Crystal record: BaRuNiAs2 (I-4m2)

This crystal was derived from BaIrNiAs2 (I-4m2) by replacing Ir by Ru.

Method
The geometry is from r2SCAN (our DFT code, 500 eV cutoff) under symmetry constraints. Values from the hybrid HSE06 (our DFT code), PBEsol (our DFT code) and the hybrid HSEsol+SOC (our DFT code) follow a separate relaxation.

Computing times, on virtual CPUs of a shared AMD EPYC server
Method | k-points | One run
r2SCAN (our DFT code) | 9×9×9 | 69 s on 1 CPU
r2SCAN (VASP) | 9×9×9 | not given
PBEsol (our DFT code) | 9×9×9 | 54 s on 1 CPU
v2-sregTM (VASP) | 9×9×9 | not given
r2SCAN+rVV10 (our DFT code) | 9×9×9 | 46 s on 1 CPU
HSE06 (our DFT code) | 7×7×7 | 51 s on 4 CPUs
HSEsol+SOC (our DFT code) | 7×7×7 | 3 min on 12 CPUs
PBEsol+DMFT (w2dynamics) | 10×10×10 | not given
One run is the wall time to compute the 5-atom cell from scratch, at fixed geometry with those k-points, plus any analysis of its bands, orbitals and charges, which differs between methods. DMFT's k-points and times are for primitive cells, which can have fewer atoms, and one run covers its bands and all the iterations of its loop.

The properties listed below are for a state with no moment on Ni. HSE06 tends to make a metal's bands too wide and its moments too large, so a GGA is often nearer to measurement. HSEsol+SOC tends to make a metal's bands too wide and its moments too large, so a GGA is often nearer to measurement. HSEsol is HSE06's screened hybrid on PBEsol in place of PBE. The density of states is a broadened average over interpolated bands, and can be 20% or more from the value at the Fermi level itself.

Structure
Tetragonal, I-4m2 (No. 119), with a = 3.956 Å, c = 13.152 Å
Ni 2c (0, 1/2, 1/4)
As 4e (0, 0, 0.3528)
Ba 2a (0, 0, 0)
Ru 2d (1/2, 0, 1/4)

Properties
Property | r2SCAN | HSE06 | PBEsol | HSEsol+SOC
Formation energy (eV/atom) | −0.746 | −0.744 | −0.661 | n/a
Volume per atom (Å³) | 20.58 | 20.22 | 19.85 | 19.62
Bulk modulus (GPa) | n/a | 85 | 83 | n/a
Density of states at E_F (states/eV per atom) | 0.79 | 0.46 | 0.78 | 0.45
Shear modulus (GPa) | n/a | 50 | 42 | n/a
Debye temperature from elasticity (K) | n/a | 317 | 291 | n/a
Highest phonon at Γ (cm⁻¹) | n/a | 287 | 285 | n/a

It has no band gap in r2SCAN. It has none in HSE06 or HSEsol+SOC either. The machine-learned potential SevenNet-0 disagrees on the shear modulus, giving 21 GPa. Dynamical mean-field theory (PBEsol+DMFT in w2dynamics; U = 8.5 eV and J = 0.93 eV on Ni d; U = 4.7 eV and J = 0.62 eV on Ru d; a static U of 2 eV on As p) describes the paramagnet at 600 K. Such results depend on U and J, and some true Mott insulators stay metals. The paramagnet is a Fermi liquid. It has a mass enhancement of 1.2 and no large unscreened d moment.

Stability
At 0 K, PBEsol finds no imaginary vibration at the zone centre.